Relaxed structures: Li2ReS3

Superlattices of Li2ReS3 and Li2WS3 were built with (0001) interfaces. Each has n planes of Re and then n of W, and n was varied. Each stands free: its atoms and lattice relaxed, so the two kinds of layer share one in-plane lattice. The two pure crystals are given unstrained, in the same structure.

Li2ReS3 (R-3c), relaxed in r2SCAN (VASP):
{"group": "R-3c", "cell": {"a": 6.04, "c": 16.714}, "sites": [["Li", "12c", 0, 0, 0.1734], ["Re", "6b", 0, 0, 0], ["S", "18e", 0, 0.3481, 0.75]]}

Li4ReWS6 (R-3), 1 + 1 superlattice, relaxed in PBEsol (Quantum ESPRESSO):
{"group": "R-3", "cell": {"a": 6.009, "c": 16.779}, "sites": [["Li", "6c", 0, 0, 0.1738], ["Li", "6c", 0, 0, 0.3272], ["Re", "3b", 0, 0, 0.5], ["S", "18f", 0.0011, 0.6518, 0.2496], ["W", "3a", 0, 0, 0]]}

Li4ReWS6 (R32), 2 + 2 superlattice, relaxed in PBEsol (Quantum ESPRESSO):
{"group": "R32", "cell": {"a": 6.007, "c": 33.609}, "sites": [["Li", "6c", 0, 0, 0.0389], ["Li", "6c", 0, 0, 0.2118], ["Li", "6c", 0, 0, 0.2886], ["Li", "6c", 0, 0, 0.4624], ["Re", "6c", 0, 0, 0.1276], ["S", "9d", 0, 0.3512, 0], ["S", "9e", 0, 0.3468, 0.5], ["S", "18f", 0.0004, 0.6517, 0.751], ["W", "6c", 0, 0, 0.3775]]}

Li2WS3 (R-3c), relaxed in PBEsol (Quantum ESPRESSO):
{"group": "R-3c", "cell": {"a": 6.024, "c": 17.018}, "sites": [["Li", "12c", 0, 0, 0.1731], ["S", "18e", 0, 0.3505, 0.75], ["W", "6b", 0, 0, 0]]}
